Relaxed structures: NbWO4

In NbWO4, a fraction x of the Nb atoms was replaced by Ta. Every composition used one cell of 12 atoms with 2 of these sites, and the atoms and the lattice relaxed.

NbWO4 (P-421m), relaxed in r2SCAN (VASP):
{"group": "P-42_1m", "cell": {"a": 4.933, "c": 5.692}, "sites": [["Nb", "2c", 0, 0.5, 0.6427], ["O", "4e", 0.2038, 0.7038, 0.3666], ["O", "4e", 0.2223, 0.7223, 0.879], ["W", "2c", 0, 0.5, 0.1038]]}

TaNbW2O8 (Cmm2), relaxed in r2SCAN (VASP):
{"group": "Cmm2", "cell": {"a": 6.97, "b": 6.983, "c": 5.691}, "sites": [["Nb", "2a", 0, 0, 0.3568], ["O", "4d", 0.2062, 0, 0.633], ["O", "4d", 0.2231, 0, 0.1198], ["O", "4e", 0, 0.2785, 0.8737], ["O", "4e", 0, 0.2971, 0.3708], ["Ta", "2b", 0, 0.5, 0.6421], ["W", "2a", 0, 0, 0.8994], ["W", "2b", 0, 0.5, 0.1072]]}

TaWO4 (P-421m), relaxed in r2SCAN (VASP):
{"group": "P-42_1m", "cell": {"a": 4.931, "c": 5.691}, "sites": [["O", "4e", 0.2055, 0.7055, 0.3707], ["O", "4e", 0.2221, 0.7221, 0.8737], ["Ta", "2c", 0, 0.5, 0.6419], ["W", "2c", 0, 0.5, 0.103]]}
